Relaxed structures: Mg2Zn3S4Se

Films of Mg2Zn3S4Se were cut with (010) or (100) faces. Each has the bulk's composition, and bare surfaces. Indices refer to the conventional cell of the ordered crystal (Imm2). On the tetragonal axes of the simpler crystal in which Mg and Zn aren't told apart, (010) is of the type {100} and (100) is of the type {100}. The in-plane lattice was held at the bulk's, and all atoms relaxed.

Mg2Zn3S4Se (Imm2), relaxed in HSE06:
{"group": "Imm2", "cell": {"a": 3.932, "b": 3.944, "c": 27.956}, "sites": [["Mg", "2a", 0, 0, 0.0969], ["Mg", "2a", 0, 0, 0.3053], ["S", "2b", 0, 0.5, 0.1483], ["S", "2b", 0, 0.5, 0.3569], ["S", "2b", 0, 0.5, 0.5452], ["S", "2b", 0, 0.5, 0.9511], ["Se", "2b", 0, 0.5, 0.7479], ["Zn", "2a", 0, 0, 0.4982], ["Zn", "2a", 0, 0, 0.6958], ["Zn", "2a", 0, 0, 0.9043]]}

The (010) surface of Mg2Zn3S4Se (Imm2), 7.8 Å film, relaxed in HSE06:
40
Lattice="27.9554 0 0 0 3.9318 0 0 0 18.8608" pbc="T T F"
S 17.809 0 6.205
S 23.772 0 6.238
Se 7.102 0 6.348
S 12.588 0 6.392
S 1.431 0 6.508
Zn 16.814 1.966 6.805
Zn 22.737 1.966 6.763
Mg 11.414 1.966 6.927
Zn 0.39 1.966 7.037
Mg 5.8 1.966 7.076
Mg 19.307 0 8.101
Mg 25.143 0 8.236
Zn 13.875 0 8.3
Se 20.909 1.966 8.341
Zn 8.368 0 8.421
S 15.206 1.966 8.448
Zn 2.653 0 8.485
S 26.575 1.966 8.495
S 9.698 1.966 8.614
S 3.986 1.966 8.656
S 17.964 0 10.205
S 23.676 0 10.247
S 1.229 0 10.412
S 12.598 0 10.366
Zn 16.63 1.966 10.376
Zn 22.345 1.966 10.44
Se 6.931 0 10.52
Mg 11.165 1.966 10.625
Zn 27.853 1.966 10.56
Mg 5.329 1.966 10.76
Zn 14.368 0 11.824
Mg 19.777 0 11.785
Mg 25.392 0 11.933
Zn 2.837 0 12.055
Zn 8.759 0 12.098
S 15.409 1.966 12.353
Se 21.079 1.966 12.513
S 26.565 1.966 12.469
S 9.794 1.966 12.623
S 3.832 1.966 12.656

The (010) surface of Mg2Zn3S4Se (Imm2), 7.8 Å film, relaxed in PBEsol:
40
Lattice="27.7871 0 0 0 3.8923 0 0 0 18.8608" pbc="T T F"
S 17.681 0 6.209
Se 7.093 0 6.319
S 23.583 0 6.262
S 12.58 0 6.378
S 1.407 0 6.525
Zn 16.717 1.946 6.859
Zn 22.585 1.946 6.852
Mg 11.389 1.946 6.958
Zn 0.397 1.946 7.103
Mg 5.801 1.946 7.129
Mg 19.16 0 8.118
Mg 24.973 0 8.246
Zn 13.802 0 8.301
Zn 8.326 0 8.381
Se 20.775 1.946 8.417
Zn 2.616 0 8.483
S 15.112 1.946 8.469
S 26.42 1.946 8.534
S 3.928 1.946 8.648
S 9.629 1.946 8.601
S 17.822 0 10.213
S 12.527 0 10.327
S 23.523 0 10.259
S 1.219 0 10.392
Se 6.882 0 10.444
Zn 16.51 1.946 10.378
Zn 22.219 1.946 10.48
Mg 11.08 1.946 10.615
Zn 27.696 1.946 10.56
Mg 5.267 1.946 10.742
Mg 19.695 0 11.731
Zn 14.29 0 11.758
Mg 25.283 0 11.903
Zn 2.824 0 12.001
Zn 8.691 0 12.009
S 15.301 1.946 12.336
Se 20.987 1.946 12.542
S 26.474 1.946 12.483
S 9.689 1.946 12.599
S 3.787 1.946 12.652

The (010) surface of Mg2Zn3S4Se (Imm2), 7.8 Å film, relaxed in r2SCAN:
40
Lattice="27.8539 0 0 0 3.9147 0 0 0 18.8608" pbc="T T F"
S 17.722 0 6.213
S 23.671 0 6.245
Se 7.092 0 6.352
S 12.568 0 6.396
S 1.429 0 6.517
Zn 16.748 1.957 6.832
Zn 22.658 1.957 6.792
Mg 11.38 1.957 6.93
Zn 0.407 1.957 7.066
Mg 5.78 1.957 7.076
Mg 19.227 0 8.104
Mg 25.05 0 8.237
Zn 13.826 0 8.308
Zn 8.335 0 8.424
Se 20.832 1.957 8.351
Zn 2.635 0 8.49
S 15.146 1.957 8.459
S 26.488 1.957 8.5
S 9.658 1.957 8.614
S 3.96 1.957 8.653
S 17.887 0 10.208
S 23.585 0 10.247
S 1.22 0 10.401
S 12.562 0 10.361
Zn 16.562 1.957 10.37
Zn 22.262 1.957 10.437
Se 6.905 0 10.51
Mg 11.123 1.957 10.623
Zn 27.753 1.957 10.553
Mg 5.3 1.957 10.756
Zn 14.334 0 11.794
Mg 19.707 0 11.785
Mg 25.307 0 11.931
Zn 2.821 0 12.029
Zn 8.731 0 12.069
S 15.356 1.957 12.344
Se 21.018 1.957 12.509
S 26.495 1.957 12.464
S 3.795 1.957 12.648
S 9.744 1.957 12.616

The (100) surface of Mg2Zn3S4Se (Imm2), 7.8 Å film, relaxed in HSE06:
40
Lattice="3.9441 0 0 0 27.9554 0 0 0 18.8385" pbc="T T F"
Se 0 21.067 6.198
S 0 4.039 6.312
S 0 26.767 6.301
S 0 9.867 6.38
S 0 15.374 6.483
Mg 1.972 5.229 6.783
Mg 1.972 11.034 6.907
Zn 1.972 27.777 6.863
Zn 1.972 16.393 7.04
Zn 1.972 22.174 6.957
Mg 0 25.317 8.239
Zn 0 2.818 8.268
Zn 0 8.594 8.303
Mg 0 19.566 8.262
S 1.972 1.499 8.443
Zn 0 14.102 8.432
Se 1.972 7.12 8.456
S 1.972 18.133 8.536
S 1.972 23.883 8.489
S 1.972 12.779 8.559
S 0 4.155 10.303
S 0 9.905 10.349
S 0 26.756 10.279
Zn 1.972 0.125 10.406
S 0 15.476 10.396
Se 0 21.098 10.383
Zn 1.972 22.572 10.535
Mg 1.972 5.588 10.576
Mg 1.972 11.339 10.6
Zn 1.972 16.795 10.571
Zn 0 2.415 11.799
Zn 0 8.196 11.881
Mg 0 25.012 11.932
Zn 0 13.8 11.976
Mg 0 19.207 12.055
S 1.972 1.397 12.355
S 1.972 12.79 12.537
S 1.972 18.017 12.526
S 1.972 23.845 12.459
Se 1.972 7.089 12.64

The (100) surface of Mg2Zn3S4Se (Imm2), 7.8 Å film, relaxed in PBEsol:
40
Lattice="3.9072 0 0 0 27.7871 0 0 0 18.8385" pbc="T T F"
Se 0 20.969 6.188
S 0 3.973 6.32
S 0 26.647 6.285
S 0 9.766 6.393
S 0 15.268 6.509
Mg 1.954 5.176 6.848
Zn 1.954 27.623 6.903
Mg 1.954 10.943 6.975
Zn 1.954 22.035 7.004
Zn 1.954 16.262 7.104
Mg 0 19.455 8.24
Mg 0 25.189 8.216
Zn 0 2.802 8.277
Zn 0 8.55 8.323
S 1.954 1.502 8.456
Se 1.954 7.093 8.492
Zn 0 14.031 8.455
S 1.954 23.741 8.503
S 1.954 12.728 8.586
S 1.954 18.01 8.554
S 0 4.117 10.284
S 0 9.848 10.336
Se 0 20.987 10.347
S 0 26.622 10.252
Zn 1.954 0.137 10.383
S 0 15.395 10.383
Zn 1.954 22.443 10.516
Mg 1.954 5.562 10.598
Mg 1.954 11.295 10.622
Zn 1.954 16.695 10.562
Zn 0 2.368 11.735
Zn 0 8.142 11.835
Zn 0 13.729 11.936
Mg 0 24.837 11.863
Mg 0 19.07 11.99
S 1.954 1.375 12.329
S 1.954 23.659 12.445
S 1.954 17.867 12.518
S 1.954 12.754 12.554
Se 1.954 7.076 12.65

The (100) surface of Mg2Zn3S4Se (Imm2), 7.8 Å film, relaxed in r2SCAN:
40
Lattice="3.9275 0 0 0 27.8539 0 0 0 18.8385" pbc="T T F"
Se 0 21.004 6.195
S 0 4.005 6.325
S 0 26.701 6.298
S 0 9.812 6.396
S 0 15.305 6.494
Mg 1.964 5.207 6.799
Mg 1.964 10.991 6.923
Zn 1.964 27.69 6.881
Zn 1.964 22.089 6.97
Zn 1.964 16.306 7.065
Mg 0 25.236 8.226
Zn 0 2.81 8.28
Zn 0 8.566 8.323
Mg 0 19.495 8.252
Zn 0 14.056 8.445
S 1.964 1.501 8.452
Se 1.964 7.098 8.471
S 1.964 18.056 8.531
S 1.964 23.796 8.483
S 1.964 12.742 8.57
S 0 4.129 10.308
S 0 26.669 10.268
Zn 1.964 0.129 10.393
S 0 9.869 10.356
S 0 15.428 10.387
Se 0 21.025 10.368
Zn 1.964 22.493 10.515
Mg 1.964 5.568 10.587
Mg 1.964 11.309 10.613
Zn 1.964 16.736 10.559
Zn 0 2.379 11.773
Zn 0 8.162 11.869
Mg 0 24.918 11.916
Zn 0 13.763 11.958
Mg 0 19.134 12.039
S 1.964 1.378 12.345
S 1.964 23.739 12.442
S 1.964 12.774 12.54
S 1.964 17.932 12.514
Se 1.964 7.077 12.644
